Monoclinic GdSbSO2 from first principles

This crystal was built from GdBiO3 (Cm) by replacing 33.3% of the O by S in an ordered pattern, then replacing Bi by Sb.

VASP relaxed the cell in PBEsol, with PBE PAW potentials (O, S, Sb, Gd), a 520 eV cutoff, Gaussian smearing of 0.02 eV. That geometry also served for the hybrid HSE06 (VASP).

Computing times, on virtual CPUs of a shared Intel Xeon server
Method | k-points | One run
PBEsol (VASP) | 4×4×6 | 10 min on 16 CPUs
r2SCAN (VASP) | 4×4×6 | 36 min on 8 CPUs
SCAN0 (VASP) | 2×2×3 | 8.6 min on 16 CPUs
HSE06 (VASP) | 2×2×3 | 8.1 min on 16 CPUs
One run is the wall time to compute the 10-atom cell from scratch, at fixed geometry with those k-points, plus any analysis of its bands, orbitals and charges, which differs between methods.

Spin-orbit coupling is left out of the properties listed below, though the crystal holds Sb. The formation energy's elemental references include the S8 molecule. PBEsol: Without U the 4f levels lie too near the Fermi level. HSE06: An open 4f shell can settle in one of several states. The spins were started parallel, and another order may lie lower.

The crystal is monoclinic (Cm). Its primitive cell in JSON:
{"lattice_angstrom": [[4.2792, -5.3223, 0.2098], [4.2792, 5.3223, 0.2098], [0.1942, 0.0, 4.2948]], "species": ["S", "S", "O", "O", "O", "O", "Gd", "Gd", "Sb", "Sb"], "fractional": [[0.0322, 0.0322, 0.9822], [0.4531, 0.4531, 0.8572], [0.8859, 0.2502, 0.4836], [0.2502, 0.8859, 0.4836], [0.9159, 0.5898, 0.959], [0.5898, 0.9159, 0.959], [0.7613, 0.2601, 0.0007], [0.2601, 0.7613, 0.0007], [0.1793, 0.1793, 0.4633], [0.7503, 0.7503, 0.7111]]}

Band gap (eV): PBEsol gives 1.59, HSE06 gives 2.41
Formation energy (eV/atom): PBEsol gives −1.883
Spin moment per atom (μB): PBEsol gives 1.40, HSE06 gives 1.40
Volume per atom (Å³): PBEsol gives 19.52

In PBEsol the valence edge is mainly O p and S p; the conduction edge is mainly Sb p and Gd f. SCAN0 typically makes a semiconductor's gap 0.7 eV too wide. The hybrid SCAN0 in the program VASP disagrees on the band gap, giving 3.21 eV.

At 0 K, the machine-learned potential SevenNet-l3i5 finds a vibration that is very soft or unstable.